Relaxed structures: Cu2InAlO4

The amount of N in Cu2InAlO4 was varied, by putting it in place of one O atom (site 4 of 4) in cells of 48 and 16 atoms. In each cell the atoms and the lattice relaxed.

N substituting for O (site 4 of 4) in Cu2InAlO4 (P-6m2), 4.17% N, spin-polarized, relaxed in PBEsol (VASP):
{"group": "P31m", "cell": {"a": 5.326, "c": 23.061}, "sites": [["Al", "3c", 0, 0.6672, 0.381], ["Al", "3c", 0, 0.6711, 0.6172], ["Cu", "1a", 0, 0, 0.0001], ["Cu", "1a", 0, 0, 0.5008], ["Cu", "2b", "1/3", "2/3", 0.0001], ["Cu", "2b", "1/3", "2/3", 0.5004], ["Cu", "3c", 0, 0.3343, 0.2619], ["Cu", "3c", 0, 0.3434, 0.7381], ["In", "3c", 0, 0.6667, 0.131], ["In", "3c", 0, 0.6667, 0.8692], ["N", "1a", 0, 0, 0.5783], ["O", "1a", 0, 0, 0.0796], ["O", "1a", 0, 0, 0.4195], ["O", "1a", 0, 0, 0.9205], ["O", "2b", "1/3", "2/3", 0.0797], ["O", "2b", "1/3", "2/3", 0.4202], ["O", "2b", "1/3", "2/3", 0.5797], ["O", "2b", "1/3", "2/3", 0.9206], ["O", "3c", 0, 0.3334, 0.1824], ["O", "3c", 0, 0.3338, 0.8179], ["O", "3c", 0, 0.3345, 0.3418], ["O", "3c", 0, 0.3402, 0.6594]]}

N substituting for O (site 4 of 4) in Cu2InAlO4 (P-6m2), 12.5% N, spin-polarized, relaxed in PBEsol (VASP):
16
Lattice="0 1.541 -2.6691 0 1.541 2.6691 23.1011 0 0" pbc="T T T"
O 4.185 1.541 -0.89
Cu 6.025 1.541 -0.89
O 7.839 1.541 -0.89
O 15.219 1.541 -0.89
Cu 17.061 1.541 -0.89
O 18.896 1.541 -0.89
In 3.004 0 0
Al 8.82 0 0
Al 14.321 0 0
In 20.077 0 0
O 1.824 1.541 0.89
N 9.778 1.541 0.89
Cu 11.547 1.541 0.89
O 13.415 1.541 0.89
O 21.257 1.541 0.89
Cu 23.091 1.541 0.89
